Relaxed structures: Y5Co2Si

In Y5Co2Si, one Co atom in 8 (site 1 of 2) was replaced by Fe, Cu or Zn. All runs used one cell of 32 atoms, in which the atoms and the lattice relaxed.

Y5Co2Si (Fmmm), relaxed in r2SCAN:
{"group": "Fmmm", "cell": {"a": 10.482, "b": 10.49, "c": 13.438}, "sites": [["Co", "8g", 0.1076, 0, 0.5], ["Co", "8h", 0, 0.1073, 0], ["Si", "8f", 0.25, 0.25, 0.25], ["Y", "8e", 0.25, 0.25, 0], ["Y", "16m", 0, 0.1699, 0.3589], ["Y", "16n", 0.1702, 0, 0.141]]}

Y5Co2Si (Fmmm), relaxed in HISS:
{"group": "Fmmm", "cell": {"a": 10.478, "b": 10.489, "c": 13.605}, "sites": [["Co", "8g", 0.101, 0, 0], ["Co", "8h", 0, 0.101, 0.5], ["Si", "8f", 0.25, 0.25, 0.25], ["Y", "8e", 0.25, 0.25, 0], ["Y", "16m", 0, 0.1651, 0.1431], ["Y", "16n", 0.1652, 0, 0.357]]}

Fe substituting for Co (site 1 of 2) in Y5Co2Si (Fmmm), 1 in 8, spin-polarized, relaxed in r2SCAN (doubtful: the cells may be in different spin or electronic states, so their differences needn't come from the stated change):
{"group": "Amm2", "cell": {"a": 10.442, "b": 13.808, "c": 10.493}, "sites": [["Co", "2a", 0, 0, 0.3509], ["Co", "2b", 0.5, 0, 0.6441], ["Co", "2b", 0.5, 0, 0.8583], ["Co", "4c", 0.108, 0, 0.7557], ["Co", "4c", 0.3922, 0, 0.2477], ["Fe", "2a", 0, 0, 0.1368], ["Si", "8f", 0.2514, 0.2475, 0.5001], ["Y", "4c", 0.2521, 0, 0.9926], ["Y", "4c", 0.2536, 0, 0.5057], ["Y", "4d", 0, 0.1404, 0.5849], ["Y", "4d", 0, 0.1479, 0.9191], ["Y", "4e", 0.5, 0.1411, 0.4183], ["Y", "4e", 0.5, 0.143, 0.0785], ["Y", "8f", 0.1734, 0.1414, 0.2512], ["Y", "8f", 0.3311, 0.1447, 0.7499]]}

Fe substituting for Co (site 1 of 2) in Y5Co2Si (Fmmm), 1 in 8, spin-polarized, relaxed in PBEsol:
{"group": "Amm2", "cell": {"a": 10.383, "b": 13.206, "c": 10.31}, "sites": [["Co", "2a", 0, 0, 0.3597], ["Co", "2b", 0.5, 0, 0.6348], ["Co", "2b", 0.5, 0, 0.8628], ["Co", "4c", 0.1126, 0, 0.7501], ["Co", "4c", 0.3891, 0, 0.2493], ["Fe", "2a", 0, 0, 0.1444], ["Si", "8f", 0.2503, 0.2496, 0.4997], ["Y", "4c", 0.2476, 0, 0.0012], ["Y", "4c", 0.2484, 0, 0.4986], ["Y", "4d", 0, 0.1413, 0.5821], ["Y", "4d", 0, 0.1419, 0.9202], ["Y", "4e", 0.5, 0.1409, 0.079], ["Y", "4e", 0.5, 0.1411, 0.4203], ["Y", "8f", 0.1707, 0.1434, 0.2494], ["Y", "8f", 0.3315, 0.1401, 0.7501]]}

Fe substituting for Co (site 1 of 2) in Y5Co2Si (Fmmm), 1 in 8, spin-polarized, relaxed in HSE06 (doubtful: the cells may be in different spin or electronic states, so their differences needn't come from the stated change):
{"group": "Amm2", "cell": {"a": 10.593, "b": 13.448, "c": 10.981}, "sites": [["Co", "2a", 0, 0, 0.3444], ["Co", "2b", 0.5, 0, 0.6323], ["Co", "2b", 0.5, 0, 0.8493], ["Co", "4c", 0.11, 0, 0.7745], ["Co", "4c", 0.3894, 0, 0.2363], ["Fe", "2a", 0, 0, 0.1284], ["Si", "8f", 0.2504, 0.2414, 0.4997], ["Y", "4c", 0.2422, 0, 0.494], ["Y", "4c", 0.2568, 0, 0.9982], ["Y", "4d", 0, 0.1402, 0.6076], ["Y", "4d", 0, 0.157, 0.9211], ["Y", "4e", 0.5, 0.1426, 0.4154], ["Y", "4e", 0.5, 0.1512, 0.0907], ["Y", "8f", 0.1694, 0.1462, 0.2448], ["Y", "8f", 0.3303, 0.1445, 0.748]]}

Fe substituting for Co (site 1 of 2) in Y5Co2Si (Fmmm), 1 in 8, spin-polarized, relaxed in HISS (doubtful: it relaxed to a cell whose proportions differ from the given one's by over 8%):
{"group": "Amm2", "cell": {"a": 11.064, "b": 13.477, "c": 10.632}, "sites": [["Co", "2a", 0, 0, 0.3814], ["Co", "2b", 0.5, 0, 0.6455], ["Co", "2b", 0.5, 0, 0.8708], ["Co", "4c", 0.1087, 0, 0.7541], ["Co", "4c", 0.39, 0, 0.2298], ["Fe", "2a", 0, 0, 0.1338], ["Si", "8f", 0.2526, 0.2455, 0.4998], ["Y", "4c", 0.2505, 0, 0.5183], ["Y", "4c", 0.2507, 0, 0.9863], ["Y", "4d", 0, 0.1511, 0.5926], ["Y", "4d", 0, 0.1528, 0.9123], ["Y", "4e", 0.5, 0.1371, 0.405], ["Y", "4e", 0.5, 0.1542, 0.076], ["Y", "8f", 0.1704, 0.1416, 0.2528], ["Y", "8f", 0.345, 0.154, 0.7523]]}

Cu substituting for Co (site 1 of 2) in Y5Co2Si (Fmmm), 1 in 8, relaxed in r2SCAN:
{"group": "Amm2", "cell": {"a": 10.444, "b": 13.318, "c": 10.635}, "sites": [["Co", "2a", 0, 0, 0.3706], ["Co", "2b", 0.5, 0, 0.6493], ["Co", "2b", 0.5, 0, 0.8608], ["Co", "4c", 0.1081, 0, 0.7483], ["Co", "4c", 0.3907, 0, 0.2514], ["Cu", "2a", 0, 0, 0.1246], ["Si", "8f", 0.2511, 0.2489, 0.0003], ["Y", "4c", 0.2498, 0, 0.5039], ["Y", "4c", 0.2539, 0, 0.9962], ["Y", "4d", 0, 0.1444, 0.9087], ["Y", "4d", 0, 0.1445, 0.5792], ["Y", "4e", 0.5, 0.1405, 0.4188], ["Y", "4e", 0.5, 0.1421, 0.0832], ["Y", "8f", 0.169, 0.1383, 0.2543], ["Y", "8f", 0.3295, 0.1426, 0.7492]]}

Cu substituting for Co (site 1 of 2) in Y5Co2Si (Fmmm), 1 in 8, relaxed in PBEsol:
{"group": "Amm2", "cell": {"a": 10.337, "b": 13.048, "c": 10.486}, "sites": [["Co", "2a", 0, 0, 0.3687], ["Co", "2b", 0.5, 0, 0.642], ["Co", "2b", 0.5, 0, 0.8655], ["Co", "4c", 0.116, 0, 0.7488], ["Co", "4c", 0.3845, 0, 0.2517], ["Cu", "2a", 0, 0, 0.1243], ["Si", "8f", 0.2502, 0.2488, 0.0009], ["Y", "4c", 0.2504, 0, 0.5034], ["Y", "4c", 0.2545, 0, 0.9968], ["Y", "4d", 0, 0.1432, 0.907], ["Y", "4d", 0, 0.1435, 0.5796], ["Y", "4e", 0.5, 0.1406, 0.419], ["Y", "4e", 0.5, 0.1419, 0.084], ["Y", "8f", 0.17, 0.1394, 0.2546], ["Y", "8f", 0.3302, 0.1424, 0.7492]]}

Cu substituting for Co (site 1 of 2) in Y5Co2Si (Fmmm), 1 in 8, relaxed in HSE06:
{"group": "Amm2", "cell": {"a": 10.395, "b": 13.476, "c": 10.616}, "sites": [["Co", "2a", 0, 0, 0.3866], ["Co", "2b", 0.5, 0, 0.6561], ["Co", "2b", 0.5, 0, 0.8574], ["Co", "4c", 0.1036, 0, 0.7421], ["Co", "4c", 0.3889, 0, 0.2502], ["Cu", "2a", 0, 0, 0.1223], ["Si", "8f", 0.2528, 0.2469, 0.0005], ["Y", "4c", 0.2463, 0, 0.5175], ["Y", "4c", 0.256, 0, 0.9841], ["Y", "4d", 0, 0.1437, 0.9038], ["Y", "4d", 0, 0.1515, 0.5793], ["Y", "4e", 0.5, 0.1368, 0.417], ["Y", "4e", 0.5, 0.1412, 0.0844], ["Y", "8f", 0.1705, 0.1325, 0.2561], ["Y", "8f", 0.3347, 0.1498, 0.7486]]}

Cu substituting for Co (site 1 of 2) in Y5Co2Si (Fmmm), 1 in 8, relaxed in HISS (doubtful: it relaxed to a cell whose proportions differ from the given one's by over 8%):
{"group": "Amm2", "cell": {"a": 10.206, "b": 14.08, "c": 10.484}, "sites": [["Co", "2a", 0, 0, 0.3977], ["Co", "2b", 0.5, 0, 0.6513], ["Co", "2b", 0.5, 0, 0.8485], ["Co", "4c", 0.1032, 0, 0.7436], ["Co", "4c", 0.3914, 0, 0.2525], ["Cu", "2a", 0, 0, 0.1214], ["Si", "8f", 0.2557, 0.2457, 0.0003], ["Y", "4c", 0.2449, 0, 0.5313], ["Y", "4c", 0.2533, 0, 0.9651], ["Y", "4d", 0, 0.1469, 0.9066], ["Y", "4d", 0, 0.1536, 0.5799], ["Y", "4e", 0.5, 0.1342, 0.4241], ["Y", "4e", 0.5, 0.1351, 0.0788], ["Y", "8f", 0.1722, 0.127, 0.2557], ["Y", "8f", 0.3349, 0.1576, 0.7483]]}

Zn substituting for Co (site 1 of 2) in Y5Co2Si (Fmmm), 1 in 8, relaxed in r2SCAN:
{"group": "Amm2", "cell": {"a": 10.48, "b": 13.276, "c": 10.69}, "sites": [["Co", "2a", 0, 0, 0.3691], ["Co", "2b", 0.5, 0, 0.6501], ["Co", "2b", 0.5, 0, 0.8609], ["Co", "4c", 0.1083, 0, 0.748], ["Co", "4c", 0.392, 0, 0.2534], ["Si", "8f", 0.2513, 0.2486, 0.0008], ["Y", "4c", 0.25, 0, 0.5048], ["Y", "4c", 0.2567, 0, 0.9932], ["Y", "4d", 0, 0.1444, 0.5791], ["Y", "4d", 0, 0.145, 0.9065], ["Y", "4e", 0.5, 0.141, 0.4198], ["Y", "4e", 0.5, 0.1421, 0.0852], ["Y", "8f", 0.1715, 0.1377, 0.2556], ["Y", "8f", 0.33, 0.1429, 0.7481], ["Zn", "2a", 0, 0, 0.1216]]}

Zn substituting for Co (site 1 of 2) in Y5Co2Si (Fmmm), 1 in 8, relaxed in PBEsol:
{"group": "Amm2", "cell": {"a": 10.371, "b": 13.007, "c": 10.532}, "sites": [["Co", "2a", 0, 0, 0.3662], ["Co", "2b", 0.5, 0, 0.6413], ["Co", "2b", 0.5, 0, 0.8673], ["Co", "4c", 0.1169, 0, 0.7472], ["Co", "4c", 0.386, 0, 0.2531], ["Si", "8f", 0.2503, 0.2482, 0.0016], ["Y", "4c", 0.25, 0, 0.5047], ["Y", "4c", 0.2572, 0, 0.9955], ["Y", "4d", 0, 0.143, 0.9031], ["Y", "4d", 0, 0.1444, 0.5788], ["Y", "4e", 0.5, 0.1407, 0.4201], ["Y", "4e", 0.5, 0.1424, 0.0854], ["Y", "8f", 0.1727, 0.1397, 0.2565], ["Y", "8f", 0.3312, 0.1421, 0.7486], ["Zn", "2a", 0, 0, 0.1225]]}

Zn substituting for Co (site 1 of 2) in Y5Co2Si (Fmmm), 1 in 8, relaxed in HSE06:
{"group": "Amm2", "cell": {"a": 10.47, "b": 13.292, "c": 10.731}, "sites": [["Co", "2a", 0, 0, 0.3751], ["Co", "2b", 0.5, 0, 0.6554], ["Co", "2b", 0.5, 0, 0.857], ["Co", "4c", 0.1039, 0, 0.7417], ["Co", "4c", 0.3918, 0, 0.2539], ["Si", "8f", 0.2516, 0.2473, 0.0017], ["Y", "4c", 0.2547, 0, 0.5164], ["Y", "4c", 0.2606, 0, 0.9862], ["Y", "4d", 0, 0.1432, 0.9021], ["Y", "4d", 0, 0.1464, 0.5747], ["Y", "4e", 0.5, 0.1406, 0.4153], ["Y", "4e", 0.5, 0.1427, 0.0896], ["Y", "8f", 0.1735, 0.1322, 0.2584], ["Y", "8f", 0.335, 0.1483, 0.749], ["Zn", "2a", 0, 0, 0.1167]]}

Zn substituting for Co (site 1 of 2) in Y5Co2Si (Fmmm), 1 in 8, relaxed in HISS (doubtful: it relaxed to a cell whose proportions differ from the given one's by over 8%):
{"group": "Amm2", "cell": {"a": 10.196, "b": 14.168, "c": 10.475}, "sites": [["Co", "2a", 0, 0, 0.3925], ["Co", "2b", 0.5, 0, 0.6523], ["Co", "2b", 0.5, 0, 0.8498], ["Co", "4c", 0.1035, 0, 0.7453], ["Co", "4c", 0.3909, 0, 0.2517], ["Si", "8f", 0.2553, 0.2469, 0.0009], ["Y", "4c", 0.2492, 0, 0.5335], ["Y", "4c", 0.2566, 0, 0.9631], ["Y", "4d", 0, 0.1478, 0.9075], ["Y", "4d", 0, 0.1507, 0.5794], ["Y", "4e", 0.5, 0.1345, 0.4213], ["Y", "4e", 0.5, 0.1369, 0.0794], ["Y", "8f", 0.1756, 0.1272, 0.2571], ["Y", "8f", 0.3347, 0.1587, 0.7481], ["Zn", "2a", 0, 0, 0.1188]]}
